Relaxed structures: Zr2WRu3Si3

Biaxial strain was applied to Zr2WRu3Si3 in the (001) plane. Positive strain is tensile. Indices refer to the conventional cell of the ordered crystal (Amm2). The atoms and the rest of the lattice relaxed, so that the only stress is the imposed one.

Zr2WRu3Si3 (Amm2), unstable to distortion according to a learned potential, relaxed in PBEsol (VASP):
{"group": "Amm2", "cell": {"a": 3.714, "b": 10.945, "c": 6.62}, "sites": [["Ru", "2a", 0, 0, 0.2383], ["Ru", "4d", 0, 0.1255, 0.8791], ["Si", "2b", 0.5, 0, 0.97], ["Si", "4d", 0, 0.1592, 0.5106], ["W", "2b", 0.5, 0, 0.5783], ["Zr", "4e", 0.5, 0.203, 0.2171]]}

Zr2WRu3Si3 (Amm2), unstable to distortion according to a learned potential, relaxed in SG4 (VASP):
{"group": "Amm2", "cell": {"a": 3.712, "b": 10.953, "c": 6.614}, "sites": [["Ru", "2a", 0, 0, 0.2386], ["Ru", "4d", 0, 0.1252, 0.8789], ["Si", "2b", 0.5, 0, 0.9712], ["Si", "4d", 0, 0.1593, 0.5101], ["W", "2b", 0.5, 0, 0.5788], ["Zr", "4e", 0.5, 0.2034, 0.2167]]}

Zr2WRu3Si3 (Amm2), -3% biaxial strain in the (001) plane, relaxed in r2SCAN (VASP):
{"group": "Amm2", "cell": {"a": 3.621, "b": 10.645, "c": 6.852}, "sites": [["Ru", "2a", 0, 0, 0.2334], ["Ru", "4d", 0, 0.1281, 0.8774], ["Si", "2b", 0.5, 0, 0.9663], ["Si", "4d", 0, 0.1583, 0.5114], ["W", "2b", 0.5, 0, 0.5835], ["Zr", "4e", 0.5, 0.2004, 0.2196]]}

Zr2WRu3Si3 (Amm2), -3% biaxial strain in the (001) plane, relaxed in PBEsol (VASP):
{"group": "Amm2", "cell": {"a": 3.603, "b": 10.617, "c": 6.804}, "sites": [["Ru", "2a", 0, 0, 0.2338], ["Ru", "4d", 0, 0.1277, 0.8772], ["Si", "2b", 0.5, 0, 0.9692], ["Si", "4d", 0, 0.1588, 0.5106], ["W", "2b", 0.5, 0, 0.5837], ["Zr", "4e", 0.5, 0.2011, 0.2188]]}

Zr2WRu3Si3 (Amm2), -3% biaxial strain in the (001) plane, relaxed in SG4 (VASP):
{"group": "Amm2", "cell": {"a": 3.6, "b": 10.624, "c": 6.796}, "sites": [["Ru", "2a", 0, 0, 0.2342], ["Ru", "4d", 0, 0.1274, 0.8772], ["Si", "2b", 0.5, 0, 0.9703], ["Si", "4d", 0, 0.1589, 0.5102], ["W", "2b", 0.5, 0, 0.5841], ["Zr", "4e", 0.5, 0.2015, 0.2184]]}

Zr2WRu3Si3 (Amm2), -1.5% biaxial strain in the (001) plane, relaxed in r2SCAN (VASP):
{"group": "Amm2", "cell": {"a": 3.677, "b": 10.81, "c": 6.759}, "sites": [["Ru", "2a", 0, 0, 0.2353], ["Ru", "4d", 0, 0.1271, 0.8782], ["Si", "2b", 0.5, 0, 0.9664], ["Si", "4d", 0, 0.1584, 0.5115], ["W", "2b", 0.5, 0, 0.581], ["Zr", "4e", 0.5, 0.2013, 0.2189]]}

Zr2WRu3Si3 (Amm2), -1.5% biaxial strain in the (001) plane, relaxed in PBEsol (VASP):
{"group": "Amm2", "cell": {"a": 3.659, "b": 10.781, "c": 6.709}, "sites": [["Ru", "2a", 0, 0, 0.2358], ["Ru", "4d", 0, 0.1266, 0.8782], ["Si", "2b", 0.5, 0, 0.9692], ["Si", "4d", 0, 0.159, 0.5107], ["W", "2b", 0.5, 0, 0.581], ["Zr", "4e", 0.5, 0.2019, 0.2181]]}

Zr2WRu3Si3 (Amm2), -1.5% biaxial strain in the (001) plane, relaxed in SG4 (VASP):
{"group": "Amm2", "cell": {"a": 3.656, "b": 10.788, "c": 6.703}, "sites": [["Ru", "2a", 0, 0, 0.2361], ["Ru", "4d", 0, 0.1263, 0.8781], ["Si", "2b", 0.5, 0, 0.9704], ["Si", "4d", 0, 0.1591, 0.5102], ["W", "2b", 0.5, 0, 0.5815], ["Zr", "4e", 0.5, 0.2023, 0.2177]]}

Zr2WRu3Si3 (Amm2), +1.5% biaxial strain in the (001) plane, relaxed in r2SCAN (VASP):
{"group": "Amm2", "cell": {"a": 3.789, "b": 11.139, "c": 6.578}, "sites": [["Ru", "2a", 0, 0, 0.2413], ["Ru", "4d", 0, 0.1247, 0.8797], ["Si", "2b", 0.5, 0, 0.9686], ["Si", "4d", 0, 0.1589, 0.5111], ["W", "2b", 0.5, 0, 0.5753], ["Zr", "4e", 0.5, 0.204, 0.2166]]}

Zr2WRu3Si3 (Amm2), +1.5% biaxial strain in the (001) plane, relaxed in PBEsol (VASP):
{"group": "Amm2", "cell": {"a": 3.77, "b": 11.109, "c": 6.529}, "sites": [["Ru", "2a", 0, 0, 0.2417], ["Ru", "4d", 0, 0.1243, 0.88], ["Si", "2b", 0.5, 0, 0.9713], ["Si", "4d", 0, 0.1596, 0.5102], ["W", "2b", 0.5, 0, 0.5751], ["Zr", "4e", 0.5, 0.2044, 0.2158]]}

Zr2WRu3Si3 (Amm2), +1.5% biaxial strain in the (001) plane, relaxed in SG4 (VASP):
{"group": "Amm2", "cell": {"a": 3.768, "b": 11.117, "c": 6.524}, "sites": [["Ru", "2a", 0, 0, 0.2419], ["Ru", "4d", 0, 0.124, 0.8798], ["Si", "2b", 0.5, 0, 0.9725], ["Si", "4d", 0, 0.1597, 0.5098], ["W", "2b", 0.5, 0, 0.5757], ["Zr", "4e", 0.5, 0.2047, 0.2154]]}

Zr2WRu3Si3 (Amm2), +3% biaxial strain in the (001) plane, relaxed in r2SCAN (VASP):
{"group": "Amm2", "cell": {"a": 3.845, "b": 11.303, "c": 6.484}, "sites": [["Ru", "2a", 0, 0, 0.7541], ["Ru", "4d", 0, 0.1235, 0.1192], ["Si", "2b", 0.5, 0, 0.0298], ["Si", "4d", 0, 0.1594, 0.4892], ["W", "2b", 0.5, 0, 0.4291], ["Zr", "4e", 0.5, 0.2057, 0.7851]]}

Zr2WRu3Si3 (Amm2), +3% biaxial strain in the (001) plane, relaxed in PBEsol (VASP):
{"group": "Amm2", "cell": {"a": 3.826, "b": 11.273, "c": 6.438}, "sites": [["Ru", "2a", 0, 0, 0.7542], ["Ru", "4d", 0, 0.1232, 0.1188], ["Si", "2b", 0.5, 0, 0.0275], ["Si", "4d", 0, 0.16, 0.49], ["W", "2b", 0.5, 0, 0.4291], ["Zr", "4e", 0.5, 0.2058, 0.7858]]}

Zr2WRu3Si3 (Amm2), +3% biaxial strain in the (001) plane, relaxed in SG4 (VASP):
{"group": "Amm2", "cell": {"a": 3.823, "b": 11.281, "c": 6.435}, "sites": [["Ru", "2a", 0, 0, 0.7542], ["Ru", "4d", 0, 0.1229, 0.119], ["Si", "2b", 0.5, 0, 0.0261], ["Si", "4d", 0, 0.1601, 0.4905], ["W", "2b", 0.5, 0, 0.4283], ["Zr", "4e", 0.5, 0.206, 0.7862]]}

Zr2WRu3Si3 (Amm2), +3% biaxial strain in the (001) plane, other dimensions held, relaxed in r2SCAN (VASP):
{"group": "Amm2", "cell": {"a": 3.845, "b": 11.303, "c": 6.669}, "sites": [["Ru", "2a", 0, 0, 0.2416], ["Ru", "4d", 0, 0.1243, 0.8802], ["Si", "2b", 0.5, 0, 0.9663], ["Si", "4d", 0, 0.1585, 0.512], ["W", "2b", 0.5, 0, 0.5743], ["Zr", "4e", 0.5, 0.2032, 0.2167]]}

Zr2WRu3Si3 (Amm2), +3% biaxial strain in the (001) plane, other dimensions held, relaxed in PBEsol (VASP):
{"group": "Amm2", "cell": {"a": 3.826, "b": 11.273, "c": 6.62}, "sites": [["Ru", "2a", 0, 0, 0.2419], ["Ru", "4d", 0, 0.1238, 0.8806], ["Si", "2b", 0.5, 0, 0.9691], ["Si", "4d", 0, 0.1592, 0.5112], ["W", "2b", 0.5, 0, 0.5739], ["Zr", "4e", 0.5, 0.2037, 0.2158]]}

Zr2WRu3Si3 (Amm2), +3% biaxial strain in the (001) plane, other dimensions held, relaxed in SG4 (VASP):
{"group": "Amm2", "cell": {"a": 3.823, "b": 11.281, "c": 6.614}, "sites": [["Ru", "2a", 0, 0, 0.242], ["Ru", "4d", 0, 0.1235, 0.8803], ["Si", "2b", 0.5, 0, 0.9706], ["Si", "4d", 0, 0.1592, 0.5106], ["W", "2b", 0.5, 0, 0.5747], ["Zr", "4e", 0.5, 0.2041, 0.2154]]}
